Relaxed structures: ZrSn2PtSe8

Biaxial strain was applied to a sheet of ZrSn2PtSe8 in its plane. Positive strain is tensile. Only the atoms relaxed in the strained cells.

A sheet of ZrSn2PtSe8, unstable to distortion according to a learned potential, relaxed in PBEsol (GPAW):
12
Lattice="6.5668 0 0 0 7.3964 0 0 0 16.2364" pbc="T T F"
Se 5.468 0 6.504
Se 2.226 1.974 6.595
Se 5.282 3.698 6.638
Se 2.226 5.422 6.595
Zr 3.283 0 8.118
Sn 0 1.854 8.118
Pt 3.283 3.698 8.118
Sn 0 5.543 8.118
Se 4.34 1.974 9.642
Se 1.285 3.698 9.598
Se 4.34 5.422 9.642
Se 1.099 0 9.733

A sheet of ZrSn2PtSe8, +0.75% biaxial strain in its plane, relaxed in PBEsol (GPAW):
12
Lattice="6.6162 0 0 0 7.4519 0 0 0 16.2364" pbc="T T F"
Se 5.512 0 6.517
Se 2.247 1.99 6.608
Se 5.318 3.726 6.65
Se 2.247 5.462 6.608
Zr 3.308 0 8.118
Sn 0 1.869 8.118
Pt 3.308 3.726 8.118
Sn 0 5.583 8.118
Se 4.369 1.99 9.628
Se 1.298 3.726 9.587
Se 4.369 5.462 9.628
Se 1.104 0 9.719

A sheet of ZrSn2PtSe8, +1.5% biaxial strain in its plane, relaxed in PBEsol (GPAW):
12
Lattice="6.6654 0 0 0 7.5074 0 0 0 16.2364" pbc="T T F"
Se 5.557 0 6.531
Se 2.268 2.005 6.622
Se 2.268 5.502 6.622
Se 5.354 3.754 6.662
Zr 3.333 0 8.118
Sn 0 1.885 8.118
Pt 3.333 3.754 8.118
Sn 0 5.623 8.118
Se 4.398 2.005 9.615
Se 1.311 3.754 9.575
Se 4.398 5.502 9.615
Se 1.109 0 9.705

A sheet of ZrSn2PtSe8, +2.25% biaxial strain in its plane, relaxed in PBEsol (GPAW):
12
Lattice="6.7147 0 0 0 7.5629 0 0 0 16.2364" pbc="T T F"
Se 5.601 0 6.545
Se 2.289 2.021 6.635
Se 2.289 5.542 6.635
Se 5.391 3.781 6.674
Zr 3.357 0 8.118
Sn 0 1.9 8.118
Pt 3.357 3.781 8.118
Sn 0 5.663 8.118
Se 4.426 2.021 9.601
Se 1.324 3.781 9.563
Se 4.426 5.542 9.601
Se 1.114 0 9.692
